Relaxed structures: Si

In pure Si, one Si atom in 46 (site 2 of 4) was replaced by Al or Ga. All runs used one cell of 46 atoms, in which the atoms and the lattice relaxed.

Si (I-43m), relaxed in PBE (VASP):
{"group": "I-43m", "cell": {"a": 10.101}, "sites": [["Si", "2a", 0, 0, 0], ["Si", "8c", 0.1358, 0.1358, 0.1358], ["Si", "12d", 0, 0.25, 0.5], ["Si", "24g", 0.0846, 0.0846, 0.3569]]}

Al substituting for Si (site 2 of 4) in Si (I-43m), 1 in 46, spin-polarized, relaxed in PBE (VASP):
{"group": "P-43m", "cell": {"a": 10.123}, "sites": [["Al", "1a", 0, 0, 0], ["Si", "1b", 0.5, 0.5, 0.5], ["Si", "4e", 0.1411, 0.1411, 0.1411], ["Si", "4e", 0.3642, 0.3642, 0.6358], ["Si", "12h", 0, 0.2501, 0.5], ["Si", "12i", 0.0848, 0.0848, 0.3578], ["Si", "12i", 0.1431, 0.4155, 0.5845]]}

Ga substituting for Si (site 2 of 4) in Si (I-43m), 1 in 46, spin-polarized, relaxed in PBE (VASP):
{"group": "P-43m", "cell": {"a": 10.116}, "sites": [["Ga", "1a", 0, 0, 0], ["Si", "1b", 0.5, 0.5, 0.5], ["Si", "4e", 0.1394, 0.1394, 0.1394], ["Si", "4e", 0.3642, 0.3642, 0.6358], ["Si", "12h", 0, 0.25, 0.5], ["Si", "12i", 0.0847, 0.0847, 0.3574], ["Si", "12i", 0.1431, 0.4155, 0.5845]]}
